Relaxed structures: Lu3CuGeS7

Hydrostatic pressure was applied to Lu3CuGeS7. The atoms and the lattice relaxed at each pressure.

Lu3CuGeS7 (P63), relaxed in HSE06 (VASP):
{"group": "P6_3", "cell": {"a": 9.636, "c": 5.91}, "sites": [["Cu", "2a", 0, 0, 0.0896], ["Ge", "2b", "1/3", "2/3", 0.404], ["Lu", "6c", 0.1453, 0.7851, 0.9828], ["S", "2b", "1/3", "2/3", 0.7769], ["S", "6c", 0.0957, 0.5246, 0.2411], ["S", "6c", 0.1119, 0.8476, 0.5501]]}

Lu3CuGeS7 (P63), relaxed in PBEsol (VASP):
{"group": "P6_3", "cell": {"a": 9.556, "c": 5.729}, "sites": [["Cu", "2a", 0, 0, 0.0655], ["Ge", "2b", "1/3", "2/3", 0.4117], ["Lu", "6c", 0.1388, 0.7801, 0.9903], ["S", "2b", "1/3", "2/3", 0.7946], ["S", "6c", 0.0923, 0.5192, 0.2448], ["S", "6c", 0.1066, 0.8423, 0.5383]]}

Lu3CuGeS7 (P63), relaxed in r2SCAN (VASP):
{"group": "P6_3", "cell": {"a": 9.609, "c": 5.93}, "sites": [["Cu", "2a", 0, 0, 0.0848], ["Ge", "2b", "1/3", "2/3", 0.4036], ["Lu", "6c", 0.1465, 0.7864, 0.9824], ["S", "2b", "1/3", "2/3", 0.7766], ["S", "6c", 0.0944, 0.5249, 0.2405], ["S", "6c", 0.1126, 0.8495, 0.5529]]}

Lu3CuGeS7 (P63), at 2.5 GPa, relaxed in HSE06 (VASP):
{"group": "P6_3", "cell": {"a": 9.59, "c": 5.74}, "sites": [["Cu", "2a", 0, 0, 0.0755], ["Ge", "2b", "1/3", "2/3", 0.409], ["Lu", "6c", 0.1409, 0.7814, 0.9887], ["S", "2b", "1/3", "2/3", 0.7881], ["S", "6c", 0.0943, 0.5218, 0.2458], ["S", "6c", 0.1082, 0.8431, 0.5387]]}

Lu3CuGeS7 (P63), at 2.5 GPa, relaxed in PBEsol (VASP):
{"group": "P6_3", "cell": {"a": 9.5, "c": 5.608}, "sites": [["Cu", "2a", 0, 0, 0.0554], ["Ge", "2b", "1/3", "2/3", 0.4152], ["Lu", "6c", 0.1368, 0.7785, 0.9947], ["S", "2b", "1/3", "2/3", 0.8029], ["S", "6c", 0.0907, 0.5176, 0.2484], ["S", "6c", 0.1048, 0.8396, 0.5298]]}

Lu3CuGeS7 (P63), at 2.5 GPa, relaxed in r2SCAN (VASP):
{"group": "P6_3", "cell": {"a": 9.535, "c": 5.823}, "sites": [["Cu", "2a", 0, 0, 0.0814], ["Ge", "2b", "1/3", "2/3", 0.4062], ["Lu", "6c", 0.1461, 0.7858, 0.9848], ["S", "2b", "1/3", "2/3", 0.7826], ["S", "6c", 0.0926, 0.5239, 0.2431], ["S", "6c", 0.1118, 0.8475, 0.5461]]}

Lu3CuGeS7 (P63), at 5 GPa, relaxed in HSE06 (VASP):
{"group": "P6_3", "cell": {"a": 9.529, "c": 5.626}, "sites": [["Cu", "2a", 0, 0, 0.0667], ["Ge", "2b", "1/3", "2/3", 0.4121], ["Lu", "6c", 0.139, 0.7797, 0.9926], ["S", "2b", "1/3", "2/3", 0.7956], ["S", "6c", 0.0928, 0.5202, 0.2492], ["S", "6c", 0.1065, 0.8405, 0.5308]]}

Lu3CuGeS7 (P63), at 5 GPa, relaxed in PBEsol (VASP):
{"group": "P6_3", "cell": {"a": 9.438, "c": 5.534}, "sites": [["Cu", "2a", 0, 0, 0.0512], ["Ge", "2b", "1/3", "2/3", 0.4169], ["Lu", "6c", 0.1367, 0.7783, 0.9965], ["S", "2b", "1/3", "2/3", 0.8073], ["S", "6c", 0.0892, 0.5168, 0.2503], ["S", "6c", 0.1047, 0.8385, 0.5255]]}

Lu3CuGeS7 (P63), at 5 GPa, relaxed in r2SCAN (VASP):
{"group": "P6_3", "cell": {"a": 9.5, "c": 5.683}, "sites": [["Cu", "2a", 0, 0, 0.0665], ["Ge", "2b", "1/3", "2/3", 0.4105], ["Lu", "6c", 0.1414, 0.7818, 0.9905], ["S", "2b", "1/3", "2/3", 0.7921], ["S", "6c", 0.0917, 0.5211, 0.2472], ["S", "6c", 0.1081, 0.8433, 0.5366]]}

Lu3CuGeS7 (P63), at 7.5 GPa, relaxed in HSE06 (VASP):
{"group": "P6_3", "cell": {"a": 9.476, "c": 5.553}, "sites": [["Cu", "2a", 0, 0, 0.0617], ["Ge", "2b", "1/3", "2/3", 0.4138], ["Lu", "6c", 0.1382, 0.779, 0.9947], ["S", "2b", "1/3", "2/3", 0.8002], ["S", "6c", 0.0915, 0.5192, 0.2512], ["S", "6c", 0.1058, 0.8391, 0.5263]]}

Lu3CuGeS7 (P63), at 7.5 GPa, relaxed in PBEsol (VASP):
{"group": "P6_3", "cell": {"a": 9.372, "c": 5.477}, "sites": [["Cu", "2a", 0, 0, 0.0504], ["Ge", "2b", "1/3", "2/3", 0.4177], ["Lu", "6c", 0.1373, 0.7788, 0.9972], ["S", "2b", "1/3", "2/3", 0.8103], ["S", "6c", 0.0875, 0.5164, 0.2514], ["S", "6c", 0.1053, 0.838, 0.5227]]}

Lu3CuGeS7 (P63), at 7.5 GPa, relaxed in r2SCAN (VASP):
{"group": "P6_3", "cell": {"a": 9.458, "c": 5.584}, "sites": [["Cu", "2a", 0, 0, 0.0571], ["Ge", "2b", "1/3", "2/3", 0.4131], ["Lu", "6c", 0.1389, 0.7797, 0.9942], ["S", "2b", "1/3", "2/3", 0.7985], ["S", "6c", 0.0907, 0.5193, 0.2501], ["S", "6c", 0.1062, 0.8408, 0.5302]]}

Lu3CuGeS7 (P63), at 10 GPa, relaxed in HSE06 (VASP):
{"group": "P6_3", "cell": {"a": 9.417, "c": 5.503}, "sites": [["Cu", "2a", 0, 0, 0.0628], ["Ge", "2b", "1/3", "2/3", 0.4145], ["Lu", "6c", 0.1386, 0.7793, 0.9951], ["S", "2b", "1/3", "2/3", 0.8027], ["S", "6c", 0.0901, 0.5188, 0.252], ["S", "6c", 0.1061, 0.8387, 0.5237]]}

Lu3CuGeS7 (P63), at 10 GPa, relaxed in PBEsol (VASP):
{"group": "P6_3", "cell": {"a": 9.308, "c": 5.428}, "sites": [["Cu", "2a", 0, 0, 0.0506], ["Ge", "2b", "1/3", "2/3", 0.418], ["Lu", "6c", 0.1381, 0.7795, 0.9974], ["S", "2b", "1/3", "2/3", 0.8124], ["S", "6c", 0.0859, 0.5161, 0.2523], ["S", "6c", 0.1061, 0.8377, 0.5207]]}

Lu3CuGeS7 (P63), at 10 GPa, relaxed in r2SCAN (VASP):
{"group": "P6_3", "cell": {"a": 9.4, "c": 5.526}, "sites": [["Cu", "2a", 0, 0, 0.0553], ["Ge", "2b", "1/3", "2/3", 0.4141], ["Lu", "6c", 0.1395, 0.7801, 0.9952], ["S", "2b", "1/3", "2/3", 0.8016], ["S", "6c", 0.0893, 0.5189, 0.2515], ["S", "6c", 0.1065, 0.8403, 0.5271]]}
